Relaxed structures: La2AgSn2

The outermost plane of La on both faces of a (100) film of La2AgSn2 was replaced by Y, Ce or Nd. The film has 10 atoms in its cell. They relaxed, at the in-plane lattice that an earlier step gave it.

A (100) film of La2AgSn2, about 8 Å thick (on the ordered crystal's own axes), relaxed in PBEsol:
10
Lattice="7.5759 0 0 0 4.8418 0 0 0 19.3696" pbc="T T F"
La 4.998 0 6.473
Sn 2.713 2.421 6.584
Ag 0.152 2.421 8.068
Sn 4.907 2.421 8.594
La 2.381 0 8.922
La 6.169 0 10.447
Sn 1.119 2.421 10.776
Ag 3.94 2.421 11.301
Sn 6.501 2.421 12.785
La 1.21 0 12.896

A (100) film of La2AgSn2, about 8 Å thick (on the ordered crystal's own axes), with Y for the outermost La, relaxed in PBEsol:
10
Lattice="7.5759 0 0 0 4.8418 0 0 0 19.4227" pbc="T T F"
Y 4.791 0 6.606
Sn 2.734 2.421 6.609
Ag 0.233 2.421 8.142
Sn 4.971 2.421 8.556
La 2.423 0 9.024
La 6.211 0 10.399
Sn 1.183 2.421 10.867
Ag 4.021 2.421 11.28
Y 1.003 0 12.816
Sn 6.522 2.421 12.814

A (100) film of La2AgSn2, about 8 Å thick (on the ordered crystal's own axes), with Ce for the outermost La, spin-polarized, relaxed in PBEsol:
10
Lattice="7.5759 0 0 0 4.8418 0 0 0 19.4227" pbc="T T F"
Ce 4.958 0 6.554
Sn 2.72 2.421 6.617
Ag 0.16 2.421 8.099
Sn 4.916 2.421 8.622
La 2.398 0 8.95
La 6.186 0 10.472
Sn 1.128 2.421 10.801
Ag 3.947 2.421 11.324
Sn 6.508 2.421 12.805
Ce 1.17 0 12.868
